Relaxed structures: WMoO6

The crystal structure of WMoO6 was changed from Cmm2 (form 1) to Cmm2 (form 2) or P21/c. The composition was held, and the atoms and the lattice relaxed within each structure's symmetry.

WMoO6 (Cmm2), started as Cmm2 (form 1), relaxed in PBEsol (VASP):
{"group": "Cmm2", "cell": {"a": 10.717, "b": 10.738, "c": 3.882}, "sites": [["Mo", "4d", 0.2284, 0.5, 0.0623], ["O", "4d", 0.2435, 0.5, 0.5076], ["O", "4e", 0, 0.2448, 0.4871], ["O", "8f", 0.1216, 0.3735, 0.0039], ["O", "8f", 0.1283, 0.1214, 0.9937], ["W", "4e", 0, 0.2292, 0.9477]]}

WMoO6 (P21/c), unstable to distortion according to a learned potential, relaxed in PBEsol (VASP):
{"group": "P2_1/c", "cell": {"a": 5.281, "b": 5.375, "c": 9.151, "beta": 125.24}, "sites": [["Mo", "2b", 0.5, 0, 0], ["O", "4e", 0.2141, 0.2461, 0.9667], ["O", "4e", 0.2207, 0.7474, 0.9667], ["O", "4e", 0.3168, 0.0008, 0.7507], ["W", "2c", 0, 0, 0.5]]}
